Relaxed structures: LaBrI2

Films of LaBrI2 were cut with (010) or (110) faces. Each has the bulk's composition, and bare surfaces. Indices refer to the conventional cell of the ordered crystal (P21/m). The in-plane lattice was held at the bulk's, and all atoms relaxed.

The (010) surface of LaBrI2 (P21/m), 11.4 Å film, relaxed in HSE06:
20
Lattice="8.5882 0.0053 0 -3.6573 7.4832 0 0 0 22.1529" pbc="T T F"
I 7.798 0.705 6.119
I 3.561 4.078 6.163
Br 0.547 6.566 6.235
La 2.281 1.223 6.792
La 2.636 6.278 8.594
Br 4.415 1.421 8.878
I 0.869 3.236 8.867
I -2.373 6.445 8.864
I 7.377 0.825 11.076
La 2.274 1.2 11.076
I 3.848 4.354 11.076
Br 0.672 6.212 11.076
Br 4.415 1.421 13.274
I 0.869 3.236 13.285
I -2.373 6.445 13.289
La 2.636 6.278 13.559
La 2.281 1.223 15.361
Br 0.547 6.566 15.918
I 7.798 0.705 16.034
I 3.561 4.078 15.99

The (010) surface of LaBrI2 (P21/m), 11.4 Å film, relaxed in PBEsol:
20
Lattice="8.3549 -0.0013 0 -3.5638 7.3287 0 0 0 22.1529" pbc="T T F"
I 7.519 0.719 6.201
I 3.529 4.008 6.226
Br 0.51 6.363 6.287
La 2.22 1.198 6.823
La 2.57 6.138 8.619
Br 4.331 1.396 8.885
I 0.82 3.198 8.878
I -2.333 6.284 8.878
I 7.188 0.834 11.076
La 2.212 1.184 11.076
I 3.77 4.227 11.076
Br 0.623 6.075 11.076
Br 4.331 1.396 13.268
I 0.82 3.198 13.275
I -2.333 6.284 13.275
La 2.57 6.138 13.534
La 2.22 1.198 15.33
I 3.529 4.008 15.927
Br 0.51 6.363 15.866
I 7.519 0.719 15.951

The (010) surface of LaBrI2 (P21/m), 11.4 Å film, relaxed in r2SCAN:
20
Lattice="8.6157 0.0453 0 -3.6342 7.4895 0 0 0 22.1529" pbc="T T F"
I 7.8 0.765 6.132
I 3.61 4.094 6.16
Br 0.58 6.584 6.219
La 2.284 1.238 6.785
La 2.681 6.31 8.585
Br 4.431 1.441 8.869
I 0.873 3.264 8.864
I -2.333 6.439 8.855
I 7.398 0.875 11.076
La 2.285 1.209 11.076
I 3.9 4.373 11.076
Br 0.711 6.239 11.076
Br 4.431 1.441 13.284
I 0.873 3.264 13.289
I -2.333 6.439 13.298
La 2.681 6.31 13.568
La 2.284 1.238 15.368
Br 0.58 6.584 15.934
I 7.8 0.765 16.021
I 3.61 4.094 15.992

The (110) surface of LaBrI2 (P21/m), 11.6 Å film, relaxed in HSE06:
24
Lattice="8.5882 0.0045 0 -3.6571 8.7916 0 0 0 24.1049" pbc="T T F"
I 1.748 2.233 6.499
Br 0.536 6.274 6.468
I 4.079 7.557 7.115
La -1.388 8.006 7.931
La 2.596 4.815 8.417
I 6.179 4.863 8.631
I 3.987 1.763 9.454
Br 0.708 6.846 9.887
Br 0.629 3.339 10.312
I -2.722 8.358 10.814
I 3.664 5.254 11.521
La -1.381 5.453 11.708
La 2.65 2.267 12.396
I 6.193 2.471 12.583
I 0.333 8.154 13.291
Br 0.64 4.381 13.793
Br 0.56 0.874 14.218
I 5.87 5.962 14.651
I 3.677 2.862 15.474
La 7.261 2.91 15.688
La -1.001 8.506 16.174
I 5.778 0.167 16.99
Br 0.733 1.446 17.637
I -0.48 5.488 17.606

The (110) surface of LaBrI2 (P21/m), 11.6 Å film, relaxed in PBEsol:
24
Lattice="8.3549 -0.0011 0 -3.5638 8.6406 0 0 0 24.1049" pbc="T T F"
Br 0.532 6.145 6.528
I 1.667 2.22 6.573
I 3.922 7.532 7.241
La -1.333 7.919 7.976
La 2.55 4.761 8.461
I 5.99 4.809 8.649
I 3.914 1.755 9.468
Br 0.72 6.774 9.915
Br 0.586 3.301 10.322
I -2.671 8.262 10.837
I 3.576 5.187 11.555
La -1.346 5.379 11.716
La 2.575 2.206 12.388
I 6.007 2.396 12.549
I 0.336 7.963 13.268
Br 0.642 4.284 13.783
Br 0.508 0.81 14.19
I 5.67 5.829 14.637
I 3.593 2.775 15.456
La 7.034 2.822 15.644
La -1.002 8.307 16.129
I 5.662 0.052 16.864
I -0.438 5.364 17.532
Br 0.697 1.44 17.576

The (110) surface of LaBrI2 (P21/m), 11.6 Å film, relaxed in r2SCAN:
24
Lattice="8.6157 0.0384 0 -3.6342 8.8008 0 0 0 24.1049" pbc="T T F"
Br 0.537 6.296 6.449
I 1.709 2.252 6.503
I 4.073 7.619 7.149
La -1.393 8.022 7.926
La 2.602 4.84 8.409
I 6.213 4.884 8.616
I 4.014 1.76 9.443
Br 0.717 6.859 9.88
Br 0.643 3.346 10.31
I -2.722 8.379 10.82
I 3.678 5.293 11.53
La -1.377 5.458 11.708
La 2.68 2.288 12.397
I 6.24 2.492 12.575
I 0.391 8.168 13.284
Br 0.66 4.399 13.795
Br 0.586 0.887 14.225
I 5.905 6.024 14.662
I 3.706 2.9 15.489
La 7.317 2.944 15.696
La -0.938 8.525 16.179
I 5.845 0.165 16.956
I -0.406 5.494 17.602
Br 0.766 1.45 17.656
